Relaxed structures: NaLiSbNbO6

In NaLiSbNbO6, one Sb atom in 4 was replaced by Ti, Mo or Sn. All runs used one cell of 40 atoms, in which the atoms and the lattice relaxed.

Ti substituting for Sb in NaLiSbNbO6 (R3), 1 in 4, spin-polarized, relaxed in PBE:
{"group": "R3", "cell": {"a": 10.742, "c": 13.824}, "sites": [["Li", "3a", 0, 0, 0.2894], ["Li", "9b", 0.0011, 0.499, 0.2731], ["Na", "3a", 0, 0, 0.7551], ["Na", "9b", 0.1716, 0.3434, 0.0922], ["Nb", "3a", 0, 0, 0.9937], ["Nb", "9b", 0.0041, 0.5018, 0.994], ["O", "9b", 0.0012, 0.7894, 0.737], ["O", "9b", 0.0015, 0.6953, 0.239], ["O", "9b", 0.0021, 0.1973, 0.2364], ["O", "9b", 0.0091, 0.2932, 0.7326], ["O", "9b", 0.0264, 0.1646, 0.9041], ["O", "9b", 0.0518, 0.8881, 0.4016], ["O", "9b", 0.1662, 0.0331, 0.5705], ["O", "9b", 0.1698, 0.1286, 0.0686], ["Sb", "9b", 0.1657, 0.8323, 0.8276], ["Ti", "3a", 0, 0, 0.5062]]}

Mo substituting for Sb in NaLiSbNbO6 (R3), 1 in 4, spin-polarized, relaxed in PBE:
40
Lattice="5.3951 3.1053 -4.6047 0.0046 6.2052 4.6064 5.373 -3.0873 4.591" pbc="T T T"
Nb 5.401 3.125 -4.503
Sb 2.695 1.55 -2.235
Sb 8.059 1.579 -2.21
Sb 5.388 6.215 -2.22
Na 5.379 3.091 -1.245
O 4.203 1.16 -0.952
O 7.633 3.084 -0.904
O 4.3 5.072 -0.937
Nb 5.357 -0.043 0.075
Nb 2.699 4.626 0.094
Li 2.73 1.546 0.782
Li 8.104 1.577 0.81
Li 5.319 6.33 0.76
O 3.739 -0.237 1.34
O 9.123 -0.228 1.3
O 0.589 1.544 1.318
O 5.88 1.568 1.33
O 3.767 3.389 1.302
O 9.088 3.401 1.33
O 3.286 6.2 1.296
O 6.403 8.046 1.346
O 6.392 4.391 1.382
Mo 5.455 3.154 2.277
Na 5.382 0.036 3.306
Na 2.719 4.645 3.297
Na 8.07 4.645 3.422
O 7.623 -0.049 3.645
O 4.274 2.015 3.641
O 6.895 2.659 3.607
O 4.205 -1.913 3.656
O 1.521 2.718 3.678
O 4.964 4.607 3.68
O 10.335 4.626 3.676
O 1.589 6.61 3.659
O 6.964 6.645 3.677
Nb 2.787 1.61 4.651
Li 5.471 3.127 5.312
O 6.432 1.315 5.91
O 3.231 3.088 5.94
O 6.409 4.922 5.919
